Relaxed structures: TaMoSi2C4

Hydrostatic pressure was applied to TaMoSi2C4. The atoms and the lattice relaxed at each pressure.

TaMoSi2C4 (P3m1), relaxed in r2SCAN (VASP):
{"group": "P3m1", "cell": {"a": 3.149, "c": 11.033}, "sites": [["C", "1a", 0, 0, 0.7523], ["C", "1b", "1/3", "2/3", 0.0281], ["C", "1b", "1/3", "2/3", 0.4796], ["C", "1c", "2/3", "1/3", 0.2528], ["Mo", "1b", "1/3", "2/3", 0.6725], ["Si", "1b", "1/3", "2/3", 0.2002], ["Si", "1c", "2/3", "1/3", 0.428], ["Ta", "1a", 0, 0, 0.9386]]}

TaMoSi2C4 (P3m1), relaxed in vdW-DF3-opt1 (Quantum ESPRESSO):
{"group": "P3m1", "cell": {"a": 3.143, "c": 11.051}, "sites": [["C", "1a", 0, 0, 0.7519], ["C", "1b", "1/3", "2/3", 0.028], ["C", "1b", "1/3", "2/3", 0.4807], ["C", "1c", "2/3", "1/3", 0.2532], ["Mo", "1b", "1/3", "2/3", 0.6721], ["Si", "1b", "1/3", "2/3", 0.2002], ["Si", "1c", "2/3", "1/3", 0.4284], ["Ta", "1a", 0, 0, 0.9376]]}

TaMoSi2C4 (P3m1), at 2 GPa, relaxed in r2SCAN (VASP):
{"group": "P3m1", "cell": {"a": 3.139, "c": 11.005}, "sites": [["C", "1a", 0, 0, 0.7523], ["C", "1b", "1/3", "2/3", 0.0284], ["C", "1b", "1/3", "2/3", 0.4794], ["C", "1c", "2/3", "1/3", 0.2529], ["Mo", "1b", "1/3", "2/3", 0.6722], ["Si", "1b", "1/3", "2/3", 0.2004], ["Si", "1c", "2/3", "1/3", 0.4279], ["Ta", "1a", 0, 0, 0.9386]]}

TaMoSi2C4 (P3m1), at 2 GPa, relaxed in PBEsol (GPAW):
{"group": "P3m1", "cell": {"a": 3.127, "c": 10.982}, "sites": [["C", "1a", 0, 0, 0.7512], ["C", "1b", "1/3", "2/3", 0.028], ["C", "1b", "1/3", "2/3", 0.4811], ["C", "1c", "2/3", "1/3", 0.2535], ["Mo", "1b", "1/3", "2/3", 0.6719], ["Si", "1b", "1/3", "2/3", 0.2004], ["Si", "1c", "2/3", "1/3", 0.4287], ["Ta", "1a", 0, 0, 0.9372]]}

TaMoSi2C4 (P3m1), at 2 GPa, relaxed in vdW-DF3-opt1 (Quantum ESPRESSO):
{"group": "P3m1", "cell": {"a": 3.133, "c": 11.024}, "sites": [["C", "1a", 0, 0, 0.7519], ["C", "1b", "1/3", "2/3", 0.0284], ["C", "1b", "1/3", "2/3", 0.4804], ["C", "1c", "2/3", "1/3", 0.2533], ["Mo", "1b", "1/3", "2/3", 0.6718], ["Si", "1b", "1/3", "2/3", 0.2003], ["Si", "1c", "2/3", "1/3", 0.4283], ["Ta", "1a", 0, 0, 0.9376]]}

TaMoSi2C4 (P3m1), at 4 GPa, relaxed in r2SCAN (VASP):
{"group": "P3m1", "cell": {"a": 3.13, "c": 10.979}, "sites": [["C", "1a", 0, 0, 0.7523], ["C", "1b", "1/3", "2/3", 0.0287], ["C", "1b", "1/3", "2/3", 0.4792], ["C", "1c", "2/3", "1/3", 0.253], ["Mo", "1b", "1/3", "2/3", 0.6719], ["Si", "1b", "1/3", "2/3", 0.2006], ["Si", "1c", "2/3", "1/3", 0.4278], ["Ta", "1a", 0, 0, 0.9386]]}

TaMoSi2C4 (P3m1), at 4 GPa, relaxed in PBEsol (GPAW):
{"group": "P3m1", "cell": {"a": 3.117, "c": 10.957}, "sites": [["C", "1a", 0, 0, 0.7512], ["C", "1b", "1/3", "2/3", 0.0283], ["C", "1b", "1/3", "2/3", 0.481], ["C", "1c", "2/3", "1/3", 0.2536], ["Mo", "1b", "1/3", "2/3", 0.6716], ["Si", "1b", "1/3", "2/3", 0.2006], ["Si", "1c", "2/3", "1/3", 0.4286], ["Ta", "1a", 0, 0, 0.9372]]}

TaMoSi2C4 (P3m1), at 4 GPa, relaxed in vdW-DF3-opt1 (Quantum ESPRESSO):
{"group": "P3m1", "cell": {"a": 3.122, "c": 10.998}, "sites": [["C", "1a", 0, 0, 0.752], ["C", "1b", "1/3", "2/3", 0.0287], ["C", "1b", "1/3", "2/3", 0.4802], ["C", "1c", "2/3", "1/3", 0.2533], ["Mo", "1b", "1/3", "2/3", 0.6714], ["Si", "1b", "1/3", "2/3", 0.2005], ["Si", "1c", "2/3", "1/3", 0.4282], ["Ta", "1a", 0, 0, 0.9376]]}

TaMoSi2C4 (P3m1), at 6 GPa, relaxed in r2SCAN (VASP):
{"group": "P3m1", "cell": {"a": 3.12, "c": 10.953}, "sites": [["C", "1a", 0, 0, 0.7523], ["C", "1b", "1/3", "2/3", 0.029], ["C", "1b", "1/3", "2/3", 0.479], ["C", "1c", "2/3", "1/3", 0.253], ["Mo", "1b", "1/3", "2/3", 0.6716], ["Si", "1b", "1/3", "2/3", 0.2007], ["Si", "1c", "2/3", "1/3", 0.4278], ["Ta", "1a", 0, 0, 0.9386]]}

TaMoSi2C4 (P3m1), at 6 GPa, relaxed in PBEsol (GPAW):
{"group": "P3m1", "cell": {"a": 3.108, "c": 10.932}, "sites": [["C", "1a", 0, 0, 0.7512], ["C", "1b", "1/3", "2/3", 0.0286], ["C", "1b", "1/3", "2/3", 0.4808], ["C", "1c", "2/3", "1/3", 0.2536], ["Mo", "1b", "1/3", "2/3", 0.6713], ["Si", "1b", "1/3", "2/3", 0.2007], ["Si", "1c", "2/3", "1/3", 0.4285], ["Ta", "1a", 0, 0, 0.9372]]}

TaMoSi2C4 (P3m1), at 6 GPa, relaxed in vdW-DF3-opt1 (Quantum ESPRESSO):
{"group": "P3m1", "cell": {"a": 3.113, "c": 10.974}, "sites": [["C", "1a", 0, 0, 0.752], ["C", "1b", "1/3", "2/3", 0.029], ["C", "1b", "1/3", "2/3", 0.48], ["C", "1c", "2/3", "1/3", 0.2534], ["Mo", "1b", "1/3", "2/3", 0.6711], ["Si", "1b", "1/3", "2/3", 0.2006], ["Si", "1c", "2/3", "1/3", 0.4281], ["Ta", "1a", 0, 0, 0.9376]]}
